Relaxed structures: TiMoCN

In TiMoCN, every Mo atom was replaced by V, Ru or W. Each began in the structure of TiMoCN, and the atoms and the lattice relaxed within its symmetry.

TiMoCN (R3m), unstable to distortion according to a learned potential, relaxed in r2SCAN (VASP):
{"group": "R3m", "cell": {"a": 3.036, "c": 15.091}, "sites": [["C", "3a", 0, 0, 0.748], ["Mo", "3a", 0, 0, 0.4943], ["N", "3a", 0, 0, 0.2542], ["Ti", "3a", 0, 0, 0.0035]]}

TiRuCN (R3m), relaxed in PBE (VASP):
{"group": "R3m", "cell": {"a": 3.102, "c": 14.704}, "sites": [["C", "3a", 0, 0, 0.758], ["N", "3a", 0, 0, 0.2615], ["Ru", "3a", 0, 0, 0.4833], ["Ti", "3a", 0, 0, 0.9972]]}

TiRuCN (R3m), relaxed in LDA (SIESTA):
{"group": "R3m", "cell": {"a": 3.058, "c": 14.355}, "sites": [["C", "3a", 0, 0, 0.2435], ["N", "3a", 0, 0, 0.7403], ["Ru", "3a", 0, 0, 0.5143], ["Ti", "3a", 0, 0, 0.0019]]}

TiWCN (R3m), unstable to distortion according to a learned potential, relaxed in r2SCAN (VASP):
{"group": "R3m", "cell": {"a": 3.046, "c": 15.073}, "sites": [["C", "3a", 0, 0, 0.7483], ["N", "3a", 0, 0, 0.2511], ["Ti", "3a", 0, 0, 0.0066], ["W", "3a", 0, 0, 0.494]]}

TiWCN (R3m), unstable to distortion according to a learned potential, relaxed in LDA (SIESTA):
{"group": "R3m", "cell": {"a": 3.013, "c": 14.875}, "sites": [["C", "3a", 0, 0, 0.2519], ["N", "3a", 0, 0, 0.7485], ["Ti", "3a", 0, 0, 0.9943], ["W", "3a", 0, 0, 0.5053]]}
